Relaxed structures: KH2PO3Te

In KH2PO3Te, one P atom in 4 was replaced by Si, Ge or As. All runs used one cell of 32 atoms, in which the atoms and the lattice relaxed.

KH2PO3Te (Cm), relaxed in r2SCAN (VASP):
{"group": "Cm", "cell": {"a": 6.695, "b": 6.445, "c": 6.441, "beta": 108.27}, "sites": [["H", "4b", 0.4837, 0.3047, 0.8026], ["K", "2a", 0.1617, 0, 0.433], ["O", "2a", 0.3855, 0.5, 0.8713], ["O", "4b", 0.0444, 0.3082, 0.729], ["P", "2a", 0.1585, 0.5, 0.8721], ["Te", "2a", 0.1039, 0.5, 0.2183]]}

Si substituting for P in KH2PO3Te (Cm), 1 in 4, spin-polarized, relaxed in r2SCAN (VASP):
32
Lattice="4.7151 0.0504 6.1894 1.9942 6.4679 -6.2107 -1.8945 6.4602 6.2333" pbc="T T T"
O 2.401 6.487 -5.38
H 1.925 5.635 -5.104
Te 3.089 6.484 -1.367
O 3.854 3.327 0.759
O 0.537 6.438 0.793
P 2.056 6.452 0.79
O 3.926 9.642 0.763
H 3.14 4.461 1.17
H -0.277 5.193 1.198
H -0.278 7.703 1.225
H 3.112 8.42 1.169
H -0.268 1.216 1.287
H 3.028 2.046 1.269
H 3.124 10.92 1.318
O 2.569 5.231 1.631
O 2.534 7.709 1.627
O 2.482 1.34 1.716
O 5.883 4.498 1.71
O 2.615 11.647 1.772
K 1.233 3.246 3.423
K 4.543 6.433 3.374
K 1.238 9.735 3.393
Te 1.17 6.476 4.848
Te 4.524 3.243 4.884
Te 4.535 9.708 4.926
P 3.443 3.245 7.016
Si 0.165 6.473 7.085
P 3.483 9.792 7.119
O 3.865 4.53 7.841
O 3.972 2.074 7.929
O 3.894 8.462 7.895
K 2.561 6.493 9.636

Si substituting for P in KH2PO3Te (Cm), 1 in 4, spin-polarized, relaxed in PBEsol (VASP):
32
Lattice="4.7126 0.0446 6.204 1.9657 6.3994 -6.21 -1.8779 6.3931 6.2306" pbc="T T T"
O 2.351 6.424 -5.351
H 1.852 5.534 -5.054
H 1.747 7.497 -4.94
Te 3.023 6.427 -1.383
O 3.833 3.297 0.764
O 0.51 6.386 0.825
P 2.057 6.397 0.81
O 3.888 9.539 0.785
H 3.182 4.345 1.15
H -0.247 5.198 1.2
H -0.234 7.566 1.222
H 3.145 8.411 1.171
H 3.043 2.057 1.271
H 3.121 10.765 1.313
O 2.563 5.163 1.633
O 2.526 7.665 1.635
O 2.489 1.339 1.736
O 5.87 4.477 1.71
O 5.938 8.418 1.736
O 2.585 11.499 1.779
K 1.218 3.218 3.419
K 4.476 6.379 3.404
K 1.217 9.633 3.412
Te 1.128 6.412 4.831
Te 4.496 3.207 4.884
Te 4.515 9.606 4.903
P 3.46 3.198 7.047
Si 0.176 6.406 7.093
P 3.505 9.682 7.104
O 3.869 4.499 7.861
O 3.899 8.36 7.895
K 2.53 6.423 9.651

Ge substituting for P in KH2PO3Te (Cm), 1 in 4, spin-polarized, relaxed in r2SCAN (VASP):
32
Lattice="4.7155 0 6.2155 1.9632 6.4567 -6.2627 -1.9632 6.4567 6.2627" pbc="T T T"
O 2.279 6.457 -5.498
H 1.822 5.58 -5.113
H 1.822 7.333 -5.113
Te 3.046 6.457 -1.346
O 3.852 3.337 0.755
O 0.483 6.457 0.816
P 1.999 6.457 0.814
O 3.852 9.576 0.755
H 3.091 4.479 1.185
H -0.346 5.173 1.223
H -0.346 7.74 1.223
H 3.091 8.434 1.185
H 3.029 2.078 1.346
H 3.029 10.835 1.346
O 2.502 5.217 1.645
O 2.502 7.696 1.645
O 5.896 4.48 1.697
O 5.896 8.433 1.697
O 2.506 1.367 1.812
O 2.506 11.546 1.812
K 4.544 6.457 3.348
K 1.142 3.185 3.412
K 1.142 9.728 3.412
Te 1.166 6.457 4.739
Te 4.459 3.225 4.938
Te 4.459 9.689 4.938
Ge 0.199 6.457 7.001
P 3.409 3.14 7.124
P 3.409 9.773 7.124
O 3.816 4.468 7.908
O 3.816 8.446 7.908
K 2.486 6.457 9.687

Ge substituting for P in KH2PO3Te (Cm), 1 in 4, spin-polarized, relaxed in PBEsol (VASP):
32
Lattice="4.7083 0 6.2144 1.941 6.4086 -6.2469 -1.941 6.4086 6.2469" pbc="T T T"
O 2.237 6.409 -5.5
H 1.778 5.504 -5.09
H 1.778 7.313 -5.09
Te 2.977 6.409 -1.369
O 3.824 3.307 0.765
P 2.009 6.409 0.832
O 3.824 9.51 0.765
O 0.465 6.409 0.856
H 3.136 4.372 1.166
H -0.303 5.209 1.228
H -0.303 7.608 1.228
H 3.136 8.445 1.166
H 3.031 2.083 1.346
H 3.031 10.734 1.346
O 2.51 5.157 1.645
O 2.51 7.66 1.645
O 5.883 4.444 1.711
O 5.883 8.374 1.711
O 2.494 1.367 1.829
O 2.494 11.45 1.829
K 4.49 6.409 3.347
K 1.143 3.168 3.42
K 1.143 9.649 3.42
Te 1.153 6.409 4.72
Te 4.446 3.217 4.915
Te 4.446 9.6 4.915
Ge 0.195 6.409 7
P 3.427 3.143 7.109
P 3.427 9.675 7.109
O 3.811 4.47 7.899
O 3.811 8.347 7.899
K 2.456 6.409 9.707

As substituting for P in KH2PO3Te (Cm), 1 in 4, relaxed in r2SCAN (VASP):
32
Lattice="4.7401 0 6.0736 1.9963 6.4827 -6.1411 -1.9963 6.4827 6.1411" pbc="T T T"
O 2.334 6.483 -5.382
Te 3.105 6.483 -1.355
O 3.903 3.275 0.718
O 3.903 9.69 0.718
O 0.542 6.483 0.81
P 2.061 6.483 0.774
H -0.311 1.246 1.216
H 3.07 2.023 1.234
H 3.108 4.521 1.179
H -0.291 5.209 1.212
H -0.291 7.756 1.212
H 3.108 8.444 1.179
H 3.07 10.942 1.234
H -0.311 11.719 1.216
O 2.557 5.247 1.641
O 2.557 7.719 1.641
O 2.513 1.328 1.713
O 2.513 11.637 1.713
K 4.596 6.483 3.372
K 1.152 3.195 3.459
K 1.152 9.77 3.459
Te 1.141 6.483 4.624
Te 4.489 3.252 4.743
Te 4.489 9.713 4.743
As 0.035 6.483 6.809
P 3.426 3.239 6.869
P 3.426 9.726 6.869
O 3.871 4.5 7.728
O 3.871 8.465 7.728
O 3.936 2.033 7.755
O 3.936 10.933 7.755
K 2.457 6.483 9.585

As substituting for P in KH2PO3Te (Cm), 1 in 4, relaxed in PBEsol (VASP):
32
Lattice="4.7355 0 6.0889 1.9664 6.4181 -6.1348 -1.9664 6.4181 6.1348" pbc="T T T"
O 2.293 6.418 -5.382
Te 3.053 6.418 -1.362
O 3.864 3.251 0.759
O 0.513 6.418 0.839
P 2.058 6.418 0.792
O 3.864 9.585 0.759
H -0.271 1.16 1.2
H 3.088 2.057 1.235
H 3.129 4.417 1.187
H -0.26 5.21 1.213
H -0.26 7.626 1.213
H 3.129 8.419 1.187
H 3.088 10.779 1.235
H -0.271 11.677 1.2
O 5.91 4.435 1.638
O 5.91 8.401 1.638
O 2.511 1.334 1.719
O 2.543 5.173 1.655
O 2.543 7.663 1.655
O 2.511 11.502 1.719
K 4.555 6.418 3.403
K 1.133 3.155 3.457
K 1.133 9.681 3.457
Te 1.13 6.418 4.58
Te 4.453 3.218 4.74
Te 4.453 9.618 4.74
As 0.085 6.418 6.798
P 3.443 3.199 6.892
P 3.443 9.637 6.892
O 3.876 4.471 7.748
O 3.876 8.366 7.748
K 2.446 6.418 9.605
